Relaxed structures: TaPt4S6Se4

In TaPt4S6Se4, every Ta atom was replaced by V, Nb or Mo. Each began in the structure of TaPt4S6Se4, and the atoms and the lattice relaxed within its symmetry.

VPt4S6Se4 (P3m1), spin-polarized, relaxed in rev-vdW-DF2 (VASP):
{"group": "P3m1", "cell": {"a": 3.613, "c": 25.41}, "sites": [["Pt", "1a", 0, 0, 0.006], ["Pt", "1a", 0, 0, 0.194], ["Pt", "1a", 0, 0, 0.394], ["Pt", "1a", 0, 0, 0.8045], ["S", "1b", "1/3", "2/3", 0.0542], ["S", "1b", "1/3", "2/3", 0.2416], ["S", "1b", "1/3", "2/3", 0.852], ["S", "1c", "2/3", "1/3", 0.1464], ["S", "1c", "2/3", "1/3", 0.5519], ["S", "1c", "2/3", "1/3", 0.7567], ["Se", "1b", "1/3", "2/3", 0.4487], ["Se", "1b", "1/3", "2/3", 0.6584], ["Se", "1c", "2/3", "1/3", 0.3397], ["Se", "1c", "2/3", "1/3", 0.9522], ["V", "1a", 0, 0, 0.5998]]}

NbPt4S6Se4 (P3m1), relaxed in rev-vdW-DF2 (VASP):
{"group": "P3m1", "cell": {"a": 3.606, "c": 26.21}, "sites": [["Nb", "1a", 0, 0, 0.5998], ["Pt", "1a", 0, 0, 0.0088], ["Pt", "1a", 0, 0, 0.192], ["Pt", "1a", 0, 0, 0.3873], ["Pt", "1a", 0, 0, 0.811], ["S", "1b", "1/3", "2/3", 0.0557], ["S", "1b", "1/3", "2/3", 0.2384], ["S", "1b", "1/3", "2/3", 0.8572], ["S", "1c", "2/3", "1/3", 0.1458], ["S", "1c", "2/3", "1/3", 0.5456], ["S", "1c", "2/3", "1/3", 0.7646], ["Se", "1b", "1/3", "2/3", 0.4406], ["Se", "1b", "1/3", "2/3", 0.6621], ["Se", "1c", "2/3", "1/3", 0.3346], ["Se", "1c", "2/3", "1/3", 0.9564]]}

MoPt4S6Se4 (P3m1), unstable to distortion according to a learned potential, relaxed in rev-vdW-DF2 (VASP) (doubtful: two programs disagree under rev-vdW-DF2):
{"group": "P3m1", "cell": {"a": 3.592, "c": 26.01}, "sites": [["Mo", "1a", 0, 0, 0.599], ["Pt", "1a", 0, 0, 0.0077], ["Pt", "1a", 0, 0, 0.1935], ["Pt", "1a", 0, 0, 0.3919], ["Pt", "1a", 0, 0, 0.8065], ["S", "1b", "1/3", "2/3", 0.0552], ["S", "1b", "1/3", "2/3", 0.2405], ["S", "1b", "1/3", "2/3", 0.8534], ["S", "1c", "2/3", "1/3", 0.1466], ["S", "1c", "2/3", "1/3", 0.5472], ["S", "1c", "2/3", "1/3", 0.7594], ["Se", "1b", "1/3", "2/3", 0.4459], ["Se", "1b", "1/3", "2/3", 0.6599], ["Se", "1c", "2/3", "1/3", 0.3384], ["Se", "1c", "2/3", "1/3", 0.9545]]}
